Relaxed structures: Hf2HF

In Hf2HF at 6 GPa, every Hf atom was replaced by Fe or Zr. Each began in the structure of Hf2HF, and the atoms and the lattice relaxed at 6 GPa within its symmetry.

Hf2HF (P-4m2), at 6 GPa, relaxed in PBE (VASP):
{"group": "P-4m2", "cell": {"a": 3.206, "c": 5.23}, "sites": [["F", "1a", 0, 0, 0], ["H", "1d", 0, 0, 0.5], ["Hf", "2g", 0, 0.5, 0.7127]]}

Fe2HF (P-4m2), at 6 GPa, spin-polarized, relaxed in PBE (VASP):
{"group": "P-4m2", "cell": {"a": 2.584, "c": 5.51}, "sites": [["F", "1a", 0, 0, 0], ["Fe", "2g", 0, 0.5, 0.6912], ["H", "1d", 0, 0, 0.5]]}

Zr2HF (P-4m2), at 6 GPa, relaxed in PBE (VASP):
{"group": "P-4m2", "cell": {"a": 3.199, "c": 5.447}, "sites": [["F", "1a", 0, 0, 0], ["H", "1d", 0, 0, 0.5], ["Zr", "2g", 0, 0.5, 0.7139]]}
